Relaxed structures: Y2Pd3ZnSi4

In Y2Pd3ZnSi4, one Pd atom in 12 (4-fold site) was replaced by Co, Ag or Au. All runs used one cell of 40 atoms, in which the atoms and the lattice relaxed.

Y2Pd3ZnSi4 (P-4m2), relaxed in r2SCAN:
{"group": "P-4m2", "cell": {"a": 4.072, "c": 10.283}, "sites": [["Pd", "1a", 0, 0, 0], ["Pd", "2g", 0, 0.5, 0.6269], ["Si", "1c", 0.5, 0.5, 0.5], ["Si", "1d", 0, 0, 0.5], ["Si", "2g", 0, 0.5, 0.8594], ["Y", "2g", 0, 0.5, 0.2492], ["Zn", "1b", 0.5, 0.5, 0]]}

Y2Pd3ZnSi4 (P-4m2), relaxed in HSE06:
{"group": "P-4m2", "cell": {"a": 4.073, "c": 10.258}, "sites": [["Pd", "1a", 0, 0, 0], ["Pd", "2g", 0, 0.5, 0.6252], ["Si", "1c", 0.5, 0.5, 0.5], ["Si", "1d", 0, 0, 0.5], ["Si", "2g", 0, 0.5, 0.8577], ["Y", "2g", 0, 0.5, 0.2508], ["Zn", "1b", 0.5, 0.5, 0]]}

Co substituting for Pd (4-fold site) in Y2Pd3ZnSi4 (P-4m2), 1 in 12, relaxed in r2SCAN:
{"group": "I-4m2", "cell": {"a": 8.125, "c": 20.466}, "sites": [["Co", "2a", 0, 0, 0], ["Pd", "2b", 0, 0, 0.5], ["Pd", "4f", 0, 0.5, 0.5006], ["Pd", "8i", 0, 0.2487, 0.3128], ["Pd", "8i", 0, 0.2506, 0.8156], ["Si", "2c", 0, 0.5, 0.25], ["Si", "2d", 0, 0.5, 0.75], ["Si", "4e", 0, 0, 0.2488], ["Si", "8h", 0.2476, 0.2524, 0.75], ["Si", "8i", 0, 0.2354, 0.9331], ["Si", "8i", 0, 0.2496, 0.4297], ["Y", "8i", 0, 0.2509, 0.1241], ["Y", "8i", 0, 0.2511, 0.6235], ["Zn", "8g", 0.2489, 0.2489, 0]]}

Co substituting for Pd (4-fold site) in Y2Pd3ZnSi4 (P-4m2), 1 in 12, relaxed in PBEsol:
{"group": "I-4m2", "cell": {"a": 8.087, "c": 20.265}, "sites": [["Co", "2a", 0, 0, 0], ["Pd", "2b", 0, 0, 0.5], ["Pd", "4f", 0, 0.5, 0.5008], ["Pd", "8i", 0, 0.2489, 0.3129], ["Pd", "8i", 0, 0.2506, 0.8155], ["Si", "2c", 0, 0.5, 0.25], ["Si", "2d", 0, 0.5, 0.75], ["Si", "4e", 0, 0, 0.2488], ["Si", "8h", 0.2479, 0.2521, 0.75], ["Si", "8i", 0, 0.2358, 0.933], ["Si", "8i", 0, 0.2498, 0.4299], ["Y", "8i", 0, 0.2507, 0.1241], ["Y", "8i", 0, 0.2511, 0.6238], ["Zn", "8g", 0.2489, 0.2489, 0]]}

Co substituting for Pd (4-fold site) in Y2Pd3ZnSi4 (P-4m2), 1 in 12, relaxed in HSE06:
{"group": "I-4m2", "cell": {"a": 8.132, "c": 20.393}, "sites": [["Co", "2a", 0, 0, 0], ["Pd", "2b", 0, 0, 0.5], ["Pd", "4f", 0, 0.5, 0.5004], ["Pd", "8i", 0, 0.2483, 0.3115], ["Pd", "8i", 0, 0.2508, 0.8153], ["Si", "2c", 0, 0.5, 0.25], ["Si", "2d", 0, 0.5, 0.75], ["Si", "4e", 0, 0, 0.2484], ["Si", "8h", 0.2467, 0.2533, 0.75], ["Si", "8i", 0, 0.2325, 0.933], ["Si", "8i", 0, 0.2496, 0.4287], ["Y", "8i", 0, 0.2511, 0.6242], ["Y", "8i", 0, 0.2518, 0.1253], ["Zn", "8g", 0.25, 0.25, 0]]}

Ag substituting for Pd (4-fold site) in Y2Pd3ZnSi4 (P-4m2), 1 in 12, relaxed in r2SCAN:
{"group": "I-4m2", "cell": {"a": 8.176, "c": 20.542}, "sites": [["Ag", "2a", 0, 0, 0], ["Pd", "2b", 0, 0, 0.5], ["Pd", "4f", 0, 0.5, 0.0007], ["Pd", "8i", 0, 0.2497, 0.8121], ["Pd", "8i", 0, 0.2506, 0.3134], ["Si", "2c", 0, 0.5, 0.25], ["Si", "2d", 0, 0.5, 0.75], ["Si", "4e", 0, 0, 0.2505], ["Si", "8h", 0.2488, 0.2512, 0.25], ["Si", "8i", 0, 0.2498, 0.4299], ["Si", "8i", 0, 0.2581, 0.9282], ["Y", "8i", 0, 0.2488, 0.6258], ["Y", "8i", 0, 0.2497, 0.1254], ["Zn", "8g", 0.2487, 0.2487, 0.5]]}

Ag substituting for Pd (4-fold site) in Y2Pd3ZnSi4 (P-4m2), 1 in 12, relaxed in PBEsol:
{"group": "I-4m2", "cell": {"a": 8.136, "c": 20.332}, "sites": [["Ag", "2a", 0, 0, 0], ["Pd", "2b", 0, 0, 0.5], ["Pd", "4f", 0, 0.5, 0.0008], ["Pd", "8i", 0, 0.2497, 0.8122], ["Pd", "8i", 0, 0.2505, 0.3134], ["Si", "2c", 0, 0.5, 0.25], ["Si", "2d", 0, 0.5, 0.75], ["Si", "4e", 0, 0, 0.2506], ["Si", "8h", 0.2489, 0.2511, 0.25], ["Si", "8i", 0, 0.2497, 0.4299], ["Si", "8i", 0, 0.258, 0.9283], ["Y", "8i", 0, 0.2489, 0.6261], ["Y", "8i", 0, 0.2496, 0.1258], ["Zn", "8g", 0.2489, 0.2489, 0.5]]}

Ag substituting for Pd (4-fold site) in Y2Pd3ZnSi4 (P-4m2), 1 in 12, relaxed in HSE06:
{"group": "I-4m2", "cell": {"a": 8.18, "c": 20.494}, "sites": [["Ag", "2a", 0, 0, 0], ["Pd", "2b", 0, 0, 0.5], ["Pd", "4f", 0, 0.5, 0.0008], ["Pd", "8i", 0, 0.2498, 0.8111], ["Pd", "8i", 0, 0.2506, 0.3127], ["Si", "2c", 0, 0.5, 0.25], ["Si", "2d", 0, 0.5, 0.75], ["Si", "4e", 0, 0, 0.2506], ["Si", "8h", 0.2486, 0.2514, 0.25], ["Si", "8i", 0, 0.2498, 0.4291], ["Si", "8i", 0, 0.2592, 0.9272], ["Y", "8i", 0, 0.2487, 0.6266], ["Y", "8i", 0, 0.2495, 0.1263], ["Zn", "8g", 0.2488, 0.2488, 0.5]]}

Au substituting for Pd (4-fold site) in Y2Pd3ZnSi4 (P-4m2), 1 in 12, relaxed in r2SCAN:
{"group": "I-4m2", "cell": {"a": 8.179, "c": 20.499}, "sites": [["Au", "2a", 0, 0, 0], ["Pd", "2b", 0, 0, 0.5], ["Pd", "4f", 0, 0.5, 0.0008], ["Pd", "8i", 0, 0.2498, 0.8128], ["Pd", "8i", 0, 0.2501, 0.3128], ["Si", "2c", 0, 0.5, 0.25], ["Si", "2d", 0, 0.5, 0.75], ["Si", "4e", 0, 0, 0.2499], ["Si", "8h", 0.2498, 0.2502, 0.25], ["Si", "8i", 0, 0.2498, 0.4294], ["Si", "8i", 0, 0.2568, 0.9291], ["Y", "8i", 0, 0.2487, 0.6256], ["Y", "8i", 0, 0.2498, 0.1252], ["Zn", "8g", 0.2466, 0.2466, 0.5]]}

Au substituting for Pd (4-fold site) in Y2Pd3ZnSi4 (P-4m2), 1 in 12, relaxed in PBEsol:
{"group": "I-4m2", "cell": {"a": 8.139, "c": 20.299}, "sites": [["Au", "2a", 0, 0, 0], ["Pd", "2b", 0, 0, 0.5], ["Pd", "4f", 0, 0.5, 0.0009], ["Pd", "8i", 0, 0.2498, 0.8128], ["Pd", "8i", 0, 0.2502, 0.3129], ["Si", "2c", 0, 0.5, 0.25], ["Si", "2d", 0, 0.5, 0.75], ["Si", "4e", 0, 0, 0.25], ["Si", "8h", 0.2497, 0.2502, 0.25], ["Si", "8i", 0, 0.2496, 0.4295], ["Si", "8i", 0, 0.2571, 0.9291], ["Y", "8i", 0, 0.2488, 0.6259], ["Y", "8i", 0, 0.2498, 0.1255], ["Zn", "8g", 0.2469, 0.2469, 0.5]]}

Au substituting for Pd (4-fold site) in Y2Pd3ZnSi4 (P-4m2), 1 in 12, relaxed in HSE06:
{"group": "I-4m2", "cell": {"a": 8.181, "c": 20.452}, "sites": [["Au", "2a", 0, 0, 0], ["Pd", "2b", 0, 0, 0.5], ["Pd", "4f", 0, 0.5, 0.0008], ["Pd", "8i", 0, 0.2498, 0.8119], ["Pd", "8i", 0, 0.2501, 0.3121], ["Si", "2c", 0, 0.5, 0.25], ["Si", "2d", 0, 0.5, 0.75], ["Si", "4e", 0, 0, 0.25], ["Si", "8h", 0.2497, 0.2503, 0.25], ["Si", "8i", 0, 0.2498, 0.4286], ["Si", "8i", 0, 0.2574, 0.9282], ["Y", "8i", 0, 0.2486, 0.6264], ["Y", "8i", 0, 0.2497, 0.126], ["Zn", "8g", 0.247, 0.247, 0.5]]}
